Orthorhombic LaYCo from first principles

The starting structure is a calculated one from the Alexandria database (agm003611207).

Method
PBEsol: plane-wave DFT (VASP), gave the structure
PET-OMat-S: machine-learned potential, relaxed for itself
r2SCAN: meta-GGA DFT (VASP), at the PBEsol geometry

Computing times, on virtual CPUs of a shared Intel Xeon server
Method | k-points | One run
PBEsol (VASP) | 10×10×10 | not given
r2SCAN (VASP) | 10×10×10 | not given
PET-OMat-S | n/a | under 1 s on 1 CPU
PBEsol+DMFT (w2dynamics) | 10×10×10 | 11 min on 8 CPUs
One run is the wall time to compute the 6-atom cell from scratch, at fixed geometry with those k-points, plus any analysis of its bands, orbitals and charges, which differs between methods. DMFT's k-points and times are for primitive cells, which can have fewer atoms, and one run covers its bands and all the iterations of its loop.

The properties listed below are for a state with no moment on Co. The density of states is a broadened average over interpolated bands, and can be 20% or more from the value at the Fermi level itself.

Structure
Orthorhombic, Immm (No. 71), with a = 3.605 Å, b = 6.950 Å, c = 11.782 Å
Co 4j (1/2, 0, 0.1142)
Y 4g (0, 0.239, 0)
La 4i (0, 0, 0.2717)

Stability
At 0 K, PET-OMat-S finds almost no stiffness against one strain.

Properties
Property | PBEsol | PET-OMat-S | r2SCAN
Formation energy (eV/atom) | −0.129 | −0.121 | n/a
Volume per atom (Å³) | 24.60 | 26.22 | n/a
Density of states at E_F (states/eV per atom) | 0.95 | n/a | 0.85

It has no band gap in PBEsol. Dynamical mean-field theory (PBEsol+DMFT in w2dynamics; U = 7.3 eV and J = 0.88 eV on Co d; no 4f states) describes the paramagnet at 600 K. Such results depend on U and J. The paramagnet is a Fermi liquid. It has a mass enhancement of 1.1 and no large unscreened d moment.